Relaxed structures: LaAg8Te6

In LaAg8Te6, one Ag atom in 16 (7-fold site) was replaced by In, Sb or Au. All runs used one cell of 30 atoms, in which the atoms and the lattice relaxed.

LaAg8Te6 (R-3), relaxed in r2SCAN:
{"group": "R-3", "cell": {"a": 7.837, "c": 23.149}, "sites": [["Ag", "6c", 0, 0, 0.4354], ["Ag", "18f", 0.0249, 0.26, 0.1378], ["La", "3a", 0, 0, 0], ["Te", "18f", 0.0005, 0.3057, 0.2588]]}

LaAg8Te6 (R-3), relaxed in r2SCAN+rVV10:
{"group": "R-3", "cell": {"a": 7.721, "c": 22.861}, "sites": [["Ag", "6c", 0, 0, 0.4352], ["Ag", "18f", 0.0284, 0.2557, 0.1381], ["La", "3a", 0, 0, 0], ["Te", "18f", 0.0029, 0.2993, 0.2602]]}

In substituting for Ag (7-fold site) in LaAg8Te6 (R-3), 1 in 16, relaxed in r2SCAN:
{"group": "R3", "cell": {"a": 7.897, "c": 46.177}, "sites": [["Ag", "3a", 0, 0, 0.2155], ["Ag", "3a", 0, 0, 0.7162], ["Ag", "3a", 0, 0, 0.7812], ["Ag", "9b", 0.024, 0.7536, 0.4313], ["Ag", "9b", 0.0313, 0.7871, 0.9273], ["Ag", "9b", 0.0797, 0.3955, 0.7344], ["Ag", "9b", 0.0953, 0.4023, 0.2343], ["In", "3a", 0, 0, 0.3222], ["La", "3a", 0, 0, 0.4983], ["La", "3a", 0, 0, 0.9988], ["Te", "9b", 0.0203, 0.3451, 0.295], ["Te", "9b", 0.0256, 0.67, 0.5361], ["Te", "9b", 0.0274, 0.6684, 0.036], ["Te", "9b", 0.0287, 0.3603, 0.7946]]}

In substituting for Ag (7-fold site) in LaAg8Te6 (R-3), 1 in 16, relaxed in PBEsol:
{"group": "R3", "cell": {"a": 7.676, "c": 45.217}, "sites": [["Ag", "3a", 0, 0, 0.2195], ["Ag", "3a", 0, 0, 0.7193], ["Ag", "3a", 0, 0, 0.7832], ["Ag", "9b", 0.0326, 0.7742, 0.4308], ["Ag", "9b", 0.0378, 0.7811, 0.9279], ["Ag", "9b", 0.0969, 0.4118, 0.7345], ["Ag", "9b", 0.104, 0.4114, 0.2333], ["In", "3a", 0, 0, 0.3208], ["La", "3a", 0, 0, 0.4985], ["La", "3a", 0, 0, 0.9982], ["Te", "9b", 0.0043, 0.6991, 0.3688], ["Te", "9b", 0.005, 0.7024, 0.8681], ["Te", "9b", 0.037, 0.3655, 0.2945], ["Te", "9b", 0.0433, 0.3723, 0.7956]]}

In substituting for Ag (7-fold site) in LaAg8Te6 (R-3), 1 in 16, relaxed in r2SCAN+rVV10:
{"group": "R3", "cell": {"a": 7.776, "c": 45.772}, "sites": [["Ag", "3a", 0, 0, 0.2161], ["Ag", "3a", 0, 0, 0.7186], ["Ag", "3a", 0, 0, 0.7831], ["Ag", "9b", 0.0309, 0.7675, 0.4308], ["Ag", "9b", 0.035, 0.7838, 0.9274], ["Ag", "9b", 0.0941, 0.4098, 0.7349], ["Ag", "9b", 0.104, 0.4089, 0.234], ["In", "3a", 0, 0, 0.3221], ["La", "3a", 0, 0, 0.4984], ["La", "3a", 0, 0, 0.9983], ["Te", "9b", 0.0002, 0.6984, 0.8685], ["Te", "9b", 0.0019, 0.6963, 0.3688], ["Te", "9b", 0.0304, 0.3535, 0.2949], ["Te", "9b", 0.0379, 0.3684, 0.7953]]}

Sb substituting for Ag (7-fold site) in LaAg8Te6 (R-3), 1 in 16, relaxed in r2SCAN:
{"group": "R3", "cell": {"a": 8.03, "c": 46.03}, "sites": [["Ag", "3a", 0, 0, 0.2078], ["Ag", "3a", 0, 0, 0.7212], ["Ag", "3a", 0, 0, 0.7852], ["Ag", "9b", 0.0012, 0.7875, 0.9292], ["Ag", "9b", 0.0222, 0.7426, 0.4331], ["Ag", "9b", 0.0847, 0.4013, 0.7359], ["Ag", "9b", 0.1292, 0.435, 0.2365], ["La", "3a", 0, 0, 0.006], ["La", "3a", 0, 0, 0.4979], ["Sb", "3a", 0, 0, 0.2704], ["Te", "9b", 0.0008, 0.6835, 0.3716], ["Te", "9b", 0.0021, 0.3139, 0.1296], ["Te", "9b", 0.0049, 0.3437, 0.9634], ["Te", "9b", 0.0259, 0.67, 0.5377]]}

Sb substituting for Ag (7-fold site) in LaAg8Te6 (R-3), 1 in 16, relaxed in PBEsol:
{"group": "R3", "cell": {"a": 7.795, "c": 44.726}, "sites": [["Ag", "3a", 0, 0, 0.2029], ["Ag", "3a", 0, 0, 0.7211], ["Ag", "3a", 0, 0, 0.7855], ["Ag", "9b", 0.002, 0.7821, 0.9316], ["Ag", "9b", 0.0281, 0.7555, 0.433], ["Ag", "9b", 0.0943, 0.4052, 0.7356], ["Ag", "9b", 0.1314, 0.4292, 0.2364], ["La", "3a", 0, 0, 0.0046], ["La", "3a", 0, 0, 0.4987], ["Sb", "3a", 0, 0, 0.2669], ["Te", "9b", 0.0047, 0.6983, 0.3705], ["Te", "9b", 0.0211, 0.3382, 0.2982], ["Te", "9b", 0.0342, 0.3663, 0.7974], ["Te", "9b", 0.0397, 0.6671, 0.5374]]}

Sb substituting for Ag (7-fold site) in LaAg8Te6 (R-3), 1 in 16, relaxed in r2SCAN+rVV10:
{"group": "R3", "cell": {"a": 7.892, "c": 45.412}, "sites": [["Ag", "3a", 0, 0, 0.2059], ["Ag", "3a", 0, 0, 0.721], ["Ag", "3a", 0, 0, 0.7857], ["Ag", "9b", 0.0027, 0.7859, 0.9303], ["Ag", "9b", 0.0271, 0.7522, 0.4328], ["Ag", "9b", 0.0915, 0.4038, 0.7359], ["Ag", "9b", 0.1298, 0.4309, 0.2362], ["La", "3a", 0, 0, 0.0052], ["La", "3a", 0, 0, 0.4984], ["Sb", "3a", 0, 0, 0.2699], ["Te", "9b", 0.0002, 0.3036, 0.1303], ["Te", "9b", 0.0032, 0.6937, 0.3708], ["Te", "9b", 0.0187, 0.3377, 0.2978], ["Te", "9b", 0.0353, 0.668, 0.5373]]}

Au substituting for Ag (7-fold site) in LaAg8Te6 (R-3), 1 in 16, relaxed in r2SCAN:
{"group": "R3", "cell": {"a": 7.806, "c": 46.413}, "sites": [["Ag", "3a", 0, 0, 0.2221], ["Ag", "3a", 0, 0, 0.7179], ["Ag", "3a", 0, 0, 0.7823], ["Ag", "9b", 0.0263, 0.7659, 0.4307], ["Ag", "9b", 0.0303, 0.7663, 0.9304], ["Ag", "9b", 0.1003, 0.4146, 0.2351], ["Ag", "9b", 0.101, 0.4088, 0.7355], ["Au", "3a", 0, 0, 0.2862], ["La", "3a", 0, 0, 0.0004], ["La", "3a", 0, 0, 0.4998], ["Te", "9b", 0.0006, 0.6961, 0.3702], ["Te", "9b", 0.0041, 0.6946, 0.8702], ["Te", "9b", 0.0297, 0.3627, 0.7958], ["Te", "9b", 0.0323, 0.3629, 0.2958]]}

Au substituting for Ag (7-fold site) in LaAg8Te6 (R-3), 1 in 16, relaxed in PBEsol:
{"group": "R3", "cell": {"a": 7.589, "c": 45.199}, "sites": [["Ag", "3a", 0, 0, 0.2226], ["Ag", "3a", 0, 0, 0.7175], ["Ag", "3a", 0, 0, 0.7819], ["Ag", "9b", 0.0306, 0.7763, 0.4309], ["Ag", "9b", 0.0366, 0.7786, 0.9307], ["Ag", "9b", 0.108, 0.4182, 0.2348], ["Ag", "9b", 0.1099, 0.4124, 0.7353], ["Au", "3a", 0, 0, 0.2866], ["La", "3a", 0, 0, 0.0001], ["La", "3a", 0, 0, 0.4998], ["Te", "9b", 0.0043, 0.7105, 0.3693], ["Te", "9b", 0.0093, 0.7088, 0.8691], ["Te", "9b", 0.0442, 0.3726, 0.7969], ["Te", "9b", 0.0488, 0.3767, 0.2968]]}

Au substituting for Ag (7-fold site) in LaAg8Te6 (R-3), 1 in 16, relaxed in r2SCAN+rVV10:
{"group": "R3", "cell": {"a": 7.697, "c": 45.813}, "sites": [["Ag", "3a", 0, 0, 0.2225], ["Ag", "3a", 0, 0, 0.7177], ["Ag", "3a", 0, 0, 0.7823], ["Ag", "9b", 0.0294, 0.7735, 0.4306], ["Ag", "9b", 0.0341, 0.7745, 0.9304], ["Ag", "9b", 0.1058, 0.4176, 0.2351], ["Ag", "9b", 0.1072, 0.4118, 0.7356], ["Au", "3a", 0, 0, 0.2867], ["La", "3a", 0, 0, 0.0002], ["La", "3a", 0, 0, 0.4997], ["Te", "9b", 0.0028, 0.7042, 0.3695], ["Te", "9b", 0.0071, 0.7028, 0.8695], ["Te", "9b", 0.038, 0.3686, 0.7965], ["Te", "9b", 0.0417, 0.3703, 0.2965]]}
